Relaxed structures: CoNi5

In CoNi5, one Ni atom in 30 (site 2 of 3) was replaced by Pd or Au. All runs used one cell of 36 atoms, in which the atoms and the lattice relaxed.

Pd substituting for Ni (site 2 of 3) in CoNi5 (Cmmm), 1 in 30, spin-polarized, relaxed in PBEsol:
{"group": "Amm2", "cell": {"a": 6.944, "b": 10.445, "c": 10.455}, "sites": [["Co", "2a", 0, 0, 0.3335], ["Co", "2b", 0.5, 0, 0.332], ["Co", "4d", 0, 0.1694, 0.8361], ["Co", "4e", 0.5, 0.1669, 0.8338], ["Ni", "2a", 0, 0, 0.9977], ["Ni", "2b", 0.5, 0, 0.6687], ["Ni", "2b", 0.5, 0, 0.9996], ["Ni", "4c", 0.2483, 0, 0.1669], ["Ni", "4c", 0.2552, 0, 0.8365], ["Ni", "4c", 0.2555, 0, 0.4966], ["Ni", "4d", 0, 0.1671, 0.1688], ["Ni", "4d", 0, 0.1689, 0.4956], ["Ni", "4e", 0.5, 0.165, 0.1688], ["Ni", "4e", 0.5, 0.1675, 0.4973], ["Ni", "8f", 0.2504, 0.1664, 0.0001], ["Ni", "8f", 0.2505, 0.1664, 0.333], ["Ni", "8f", 0.2555, 0.1697, 0.6669], ["Pd", "2a", 0, 0, 0.6673]]}

Pd substituting for Ni (site 2 of 3) in CoNi5 (Cmmm), 1 in 30, spin-polarized, relaxed in r2SCAN:
{"group": "Amm2", "cell": {"a": 6.978, "b": 10.52, "c": 10.499}, "sites": [["Co", "2a", 0, 0, 0.3336], ["Co", "2b", 0.5, 0, 0.3323], ["Co", "4d", 0, 0.1694, 0.8361], ["Co", "4e", 0.5, 0.1667, 0.8337], ["Ni", "2a", 0, 0, 0.998], ["Ni", "2b", 0.5, 0, 0.6687], ["Ni", "2b", 0.5, 0, 0.9997], ["Ni", "4c", 0.2488, 0, 0.1666], ["Ni", "4c", 0.2561, 0, 0.4966], ["Ni", "4c", 0.2563, 0, 0.8365], ["Ni", "4d", 0, 0.167, 0.1686], ["Ni", "4d", 0, 0.1691, 0.4956], ["Ni", "4e", 0.5, 0.1652, 0.1689], ["Ni", "4e", 0.5, 0.1675, 0.4973], ["Ni", "8f", 0.2507, 0.1663, 0.0006], ["Ni", "8f", 0.2516, 0.1665, 0.3329], ["Ni", "8f", 0.2559, 0.1699, 0.6665], ["Pd", "2a", 0, 0, 0.6673]]}

Au substituting for Ni (site 2 of 3) in CoNi5 (Cmmm), 1 in 30, spin-polarized, relaxed in PBEsol:
{"group": "Amm2", "cell": {"a": 6.947, "b": 10.473, "c": 10.489}, "sites": [["Au", "2a", 0, 0, 0.6662], ["Co", "2a", 0, 0, 0.3332], ["Co", "2b", 0.5, 0, 0.3318], ["Co", "4d", 0, 0.1708, 0.8376], ["Co", "4e", 0.5, 0.167, 0.8341], ["Ni", "2a", 0, 0, 0.9979], ["Ni", "2b", 0.5, 0, 0.0001], ["Ni", "2b", 0.5, 0, 0.6687], ["Ni", "4c", 0.2484, 0, 0.1669], ["Ni", "4c", 0.257, 0, 0.838], ["Ni", "4c", 0.2585, 0, 0.495], ["Ni", "4d", 0, 0.1669, 0.1688], ["Ni", "4d", 0, 0.17, 0.4946], ["Ni", "4e", 0.5, 0.1644, 0.1689], ["Ni", "4e", 0.5, 0.1681, 0.497], ["Ni", "8f", 0.2505, 0.1662, 0.0002], ["Ni", "8f", 0.2507, 0.1663, 0.3329], ["Ni", "8f", 0.2579, 0.1712, 0.667]]}

Au substituting for Ni (site 2 of 3) in CoNi5 (Cmmm), 1 in 30, spin-polarized, relaxed in r2SCAN:
{"group": "Amm2", "cell": {"a": 6.977, "b": 10.543, "c": 10.542}, "sites": [["Au", "2a", 0, 0, 0.6663], ["Co", "2a", 0, 0, 0.3331], ["Co", "2b", 0.5, 0, 0.3321], ["Co", "4d", 0, 0.1709, 0.8375], ["Co", "4e", 0.5, 0.1667, 0.834], ["Ni", "2a", 0, 0, 0.9983], ["Ni", "2b", 0.5, 0, 0.0002], ["Ni", "2b", 0.5, 0, 0.6688], ["Ni", "4c", 0.2489, 0, 0.1664], ["Ni", "4c", 0.2582, 0, 0.8383], ["Ni", "4c", 0.259, 0, 0.4951], ["Ni", "4d", 0, 0.1667, 0.1685], ["Ni", "4d", 0, 0.1702, 0.4947], ["Ni", "4e", 0.5, 0.1646, 0.169], ["Ni", "4e", 0.5, 0.168, 0.497], ["Ni", "8f", 0.2507, 0.1662, 0.0008], ["Ni", "8f", 0.2518, 0.1663, 0.3328], ["Ni", "8f", 0.2586, 0.1715, 0.6665]]}
